Crystal record: SnMoSe2S2 (P-6m2)

This crystal was built from WMoS4 (P-6m2; itself made from WS2 by substitution) by making a 2 + 2 superlattice of S and Se (0001) planes, then replacing W by Sn.

PBE+D3(BJ): plane-wave DFT (GPAW), gave the structure

Computing times, on virtual CPUs of a shared Intel Xeon (Granite Rapids) server
Method | k-points | One run
PBE+D3(BJ) (GPAW) | 14×14×3 | not given
r2SCAN (our DFT code) | 14×14×3 | 57 s on 1 CPU
HSE06 (our DFT code) | 8×8×2 | 3 min on 2 CPUs
One run is the wall time to compute the 6-atom cell from scratch, at fixed geometry with those k-points, plus any analysis of its bands, orbitals and charges, which differs between methods.

The density of states is a broadened average over interpolated bands, and can be 20% or more from the value at the Fermi level itself. The formation energy's elemental references include the S8 molecule.

data_SnMoSe2S2
_symmetry_space_group_name_H-M 'P-6m2'
_symmetry_Int_Tables_number 187
_cell_length_a 3.311
_cell_length_b 3.311
_cell_length_c 13.024
_cell_angle_alpha 90
_cell_angle_beta 90
_cell_angle_gamma 120
loop_
_atom_site_label
_atom_site_fract_x
_atom_site_fract_y
_atom_site_fract_z
Se1 0.6667 0.3333 0.346
S1 0 0 0.1164
Mo1 0.6667 0.3333 0
Sn1 0 0 0.5

Property | PBE+D3(BJ)
Formation energy (eV/atom) | −0.392
Volume per atom (Å³) | 20.61
Density of states at E_F (states/eV per atom) | 0.29

It has no band gap in PBE+D3(BJ), and the states at the Fermi level are mainly Se p.